Relaxed structures: ScCuGe

In ScCuGe, every Cu atom was replaced by Ni, Ru or Rh. Each began in the structure of ScCuGe, and the atoms and the lattice relaxed within its symmetry.

ScCuGe (P-62m), relaxed in r2SCAN+rVV10 (VASP):
{"group": "P-62m", "cell": {"a": 6.49, "c": 3.964}, "sites": [["Cu", "3g", 0, 0.7578, 0.5], ["Ge", "1a", 0, 0, 0], ["Ge", "2d", "1/3", "2/3", 0.5], ["Sc", "3f", 0, 0.4284, 0]]}

ScNiGe (P-62m), relaxed in PBEsol (our DFT code):
{"group": "P-62m", "cell": {"a": 6.312, "c": 3.906}, "sites": [["Ge", "1a", 0, 0, 0], ["Ge", "2d", "1/3", "2/3", 0.5], ["Ni", "3g", 0, 0.7639, 0.5], ["Sc", "3f", 0, 0.431, 0]]}

ScNiGe (P-62m), relaxed in r2SCAN+rVV10 (VASP):
{"group": "P-62m", "cell": {"a": 6.351, "c": 3.933}, "sites": [["Ge", "1a", 0, 0, 0], ["Ge", "2d", "1/3", "2/3", 0.5], ["Ni", "3g", 0, 0.7647, 0.5], ["Sc", "3f", 0, 0.4311, 0]]}

ScRuGe (P-62m), relaxed in r2SCAN+rVV10 (VASP):
{"group": "P-62m", "cell": {"a": 6.951, "c": 3.46}, "sites": [["Ge", "1a", 0, 0, 0], ["Ge", "2d", "1/3", "2/3", 0.5], ["Ru", "3g", 0, 0.7476, 0.5], ["Sc", "3f", 0, 0.4007, 0]]}

ScRhGe (P-62m), unstable to distortion according to a learned potential, relaxed in r2SCAN+rVV10 (VASP):
{"group": "P-62m", "cell": {"a": 6.657, "c": 3.839}, "sites": [["Ge", "1a", 0, 0, 0], ["Ge", "2d", "1/3", "2/3", 0.5], ["Rh", "3g", 0, 0.756, 0.5], ["Sc", "3f", 0, 0.4194, 0]]}

ScRhGe (P-62m), held on the lattice of ScCuGe, relaxed in r2SCAN (our DFT code):
{"group": "P-62m", "cell": {"a": 6.499, "c": 3.961}, "sites": [["Ge", "1a", 0, 0, 0], ["Ge", "2d", "1/3", "2/3", 0.5], ["Rh", "3g", 0, 0.7563, 0.5], ["Sc", "3f", 0, 0.4259, 0]]}

ScRhGe (P-62m), held on the lattice of ScCuGe, relaxed in PBEsol (our DFT code):
{"group": "P-62m", "cell": {"a": 6.436, "c": 3.94}, "sites": [["Ge", "1a", 0, 0, 0], ["Ge", "2d", "1/3", "2/3", 0.5], ["Rh", "3g", 0, 0.7562, 0.5], ["Sc", "3f", 0, 0.4266, 0]]}

ScRhGe (P-62m), held on the lattice of ScCuGe, relaxed in r2SCAN+rVV10 (VASP):
{"group": "P-62m", "cell": {"a": 6.49, "c": 3.964}, "sites": [["Ge", "1a", 0, 0, 0], ["Ge", "2d", "1/3", "2/3", 0.5], ["Rh", "3g", 0, 0.7563, 0.5], ["Sc", "3f", 0, 0.426, 0]]}
